Relaxed structures: SnSiGe2

One point defect at a time was put into SnSiGe2: Ge-on-Si antisite (site 2 of 2); Ge vacancy (site 4 of 4); Si-on-Sn antisite (site 2 of 2). The perfect cell has 32 atoms. Its lattice was held, and the atoms relaxed.

A neutral Ge-on-Si antisite (site 2 of 2) in SnSiGe2 (Pmc21), 32-atom cell, relaxed in r2SCAN:
32
Lattice="8.2423 0 0 0 8.2723 0 -4.1212 0 11.6415" pbc="T T T"
Sn 4.128 0.005 0.014
Sn 8.235 0.005 0.014
Ge 2.061 4.216 1.322
Ge 6.182 4.226 1.339
Ge 2.061 8.146 1.595
Ge 6.182 8.136 1.613
Sn 2.061 2.127 2.902
Sn 6.182 2.126 2.905
Si 2.061 6.099 2.886
Si 6.182 6.099 2.913
Ge 0.011 6.049 4.286
Ge 4.111 6.049 4.286
Ge 0.001 2.191 4.445
Ge 4.12 2.191 4.445
Si 0.007 4.128 5.798
Si 4.114 4.128 5.798
Sn 0.009 8.256 5.822
Sn 4.112 8.256 5.822
Ge -2.061 4.087 7.115
Ge 2.061 4.056 7.147
Ge -2.061 0.096 7.395
Ge 2.061 0.134 7.425
Ge -2.061 2.176 8.722
Si 2.061 2.177 8.724
Sn -2.061 6.142 8.726
Sn 2.061 6.148 8.723
Ge 0.033 2.222 10.14
Ge 4.089 2.222 10.14
Ge 0.002 6.078 10.266
Ge 4.12 6.078 10.266
Si 0.007 4.152 11.636
Si 4.114 4.152 11.636

A neutral Ge-on-Si antisite (site 2 of 2) in SnSiGe2 (Pmc21), 32-atom cell, relaxed in PBEsol:
32
Lattice="8.2251 0 0 0 8.2627 0 -4.1125 0 11.6263" pbc="T T T"
Sn 4.12 0.01 0.012
Sn 8.217 0.01 0.012
Ge 2.056 4.213 1.316
Ge 6.169 4.224 1.335
Ge 2.056 8.136 1.596
Ge 6.169 8.125 1.615
Sn 2.056 2.128 2.896
Sn 6.169 2.126 2.897
Si 2.056 6.089 2.883
Si 6.169 6.088 2.913
Ge 0.012 6.039 4.278
Ge 4.101 6.039 4.278
Ge 0 2.187 4.443
Ge 4.112 2.187 4.443
Si 0.008 4.126 5.792
Si 4.105 4.126 5.792
Sn 0.009 8.24 5.81
Sn 4.103 8.24 5.81
Ge 2.056 4.05 7.135
Ge -2.056 4.081 7.102
Ge -2.056 0.096 7.387
Ge 2.056 0.135 7.419
Ge -2.056 2.178 8.712
Si 2.056 2.179 8.714
Sn -2.056 6.132 8.712
Sn 2.056 6.139 8.708
Ge 0.033 2.223 10.126
Ge 4.079 2.223 10.126
Ge 0.002 6.072 10.256
Ge 4.111 6.072 10.256
Si 0.007 4.146 11.624
Si 4.105 4.146 11.624

A neutral Ge vacancy (site 4 of 4) in SnSiGe2 (Pmc21), 32-atom cell, relaxed in r2SCAN:
31
Lattice="8.2423 0 0 0 8.2723 0 -4.1212 0 11.6415" pbc="T T T"
Sn 4.121 8.133 0.005
Ge 2.012 4.166 1.265
Ge 6.23 4.166 1.265
Ge 1.915 7.989 1.474
Ge 6.327 7.989 1.474
Sn 1.96 1.996 2.83
Sn 6.282 1.996 2.83
Si 2.064 6.004 2.878
Si 6.178 6.004 2.878
Ge 4.121 2.064 4.348
Ge 0 5.899 4.266
Ge 4.121 5.949 4.282
Ge 0 2.037 4.586
Si 4.121 3.988 5.778
Sn 4.121 8.155 5.821
Si 0 4.06 5.882
Sn 0 8.007 5.913
Ge -2.102 3.971 7.212
Ge 2.102 3.971 7.212
Ge -2.099 8.143 7.522
Ge 2.099 8.143 7.522
Si -2.003 1.999 8.661
Si 2.003 1.999 8.661
Sn -2.437 5.949 9.076
Sn 2.437 5.949 9.076
Ge 0 2.079 10.106
Sn 4.121 1.986 10.226
Ge 0 5.944 10.193
Si 4.121 4.33 11.431
Ge 4.121 7.842 11.504
Si 0 4.036 11.614

A neutral Ge vacancy (site 4 of 4) in SnSiGe2 (Pmc21), 32-atom cell, relaxed in PBEsol:
31
Lattice="8.2251 0 0 0 8.2627 0 -4.1125 0 11.6263" pbc="T T T"
Sn 4.113 8.126 0.008
Ge 1.995 4.17 1.246
Ge 6.23 4.17 1.246
Ge 1.894 7.972 1.463
Ge 6.331 7.972 1.463
Sn 1.94 1.997 2.809
Sn 6.285 1.997 2.809
Si 2.065 5.995 2.874
Si 6.16 5.995 2.874
Ge 4.113 2.059 4.327
Ge 0 5.888 4.254
Ge 4.113 5.942 4.282
Ge 0 2.031 4.601
Si 4.113 3.982 5.771
Sn 4.113 8.148 5.815
Si 0 4.064 5.885
Sn 0 7.986 5.914
Ge -2.1 3.97 7.21
Ge 2.1 3.97 7.21
Ge -2.099 8.125 7.533
Ge 2.099 8.125 7.533
Si -2.007 2 8.661
Si 2.007 2 8.661
Sn -2.469 5.933 9.089
Sn 2.469 5.933 9.089
Ge 0 2.08 10.097
Sn 4.113 1.991 10.248
Ge 0 5.942 10.164
Si 4.113 4.416 11.368
Ge 4.113 7.752 11.443
Si 0 4.037 11.599

A neutral Si-on-Sn antisite (site 2 of 2) in SnSiGe2 (Pmc21), 32-atom cell, relaxed in r2SCAN:
32
Lattice="8.2423 0 0 0 8.2723 0 -4.1212 0 11.6415" pbc="T T T"
Sn 4.153 0.027 0.034
Sn 8.21 0.027 0.034
Si 4.147 4.124 0.018
Si 8.216 4.124 0.018
Ge 2.061 4.21 1.323
Ge 6.182 4.109 1.436
Ge 2.061 8.134 1.585
Ge 6.182 0.018 1.699
Sn 2.061 2.115 2.907
Si 6.182 2.137 2.916
Si 2.061 6.097 2.897
Si 6.182 6.126 2.915
Ge -0.128 2.194 4.337
Ge 4.249 2.194 4.337
Ge -0.002 6.058 4.298
Ge 4.123 6.058 4.298
Sn -0.033 0.016 5.803
Sn 4.154 0.016 5.803
Si -0.029 4.103 5.77
Si 4.15 4.103 5.77
Ge 2.061 4.013 7.09
Ge -2.061 4.066 7.165
Ge 2.061 0.156 7.365
Ge -2.061 0.106 7.451
Si -2.061 2.169 8.722
Si 2.061 2.17 8.711
Sn 2.061 6.14 8.655
Sn -2.061 6.136 8.804
Ge 0.002 2.222 10.114
Ge 4.12 2.222 10.114
Ge 0.058 6.074 10.296
Ge 4.063 6.074 10.296

A neutral Si-on-Sn antisite (site 2 of 2) in SnSiGe2 (Pmc21), 32-atom cell, relaxed in PBEsol:
32
Lattice="8.2251 0 0 0 8.2627 0 -4.1125 0 11.6263" pbc="T T T"
Sn 4.147 0.034 0.031
Sn 8.19 0.034 0.031
Si 4.141 4.116 0.021
Si 8.197 4.116 0.021
Ge 2.056 4.207 1.319
Ge 6.169 4.103 1.437
Ge 2.056 8.123 1.584
Ge 6.169 0.017 1.703
Sn 2.056 2.113 2.903
Si 6.169 2.135 2.908
Si 2.056 6.087 2.894
Si 6.169 6.117 2.911
Ge -0.13 2.191 4.334
Ge 4.243 2.191 4.334
Ge -0.001 6.05 4.29
Ge 4.114 6.05 4.29
Sn -0.036 0.012 5.791
Sn 4.148 0.012 5.791
Si -0.03 4.101 5.764
Si 4.142 4.101 5.764
Ge 2.056 4.003 7.075
Ge -2.056 4.062 7.156
Ge -2.056 0.102 7.449
Ge 2.056 0.16 7.354
Sn 2.056 6.132 8.631
Si -2.056 2.169 8.711
Si 2.056 2.171 8.703
Sn -2.056 6.124 8.799
Ge 0.001 2.223 10.098
Ge 4.112 2.223 10.098
Ge 0.065 6.068 10.288
Ge 4.047 6.068 10.288
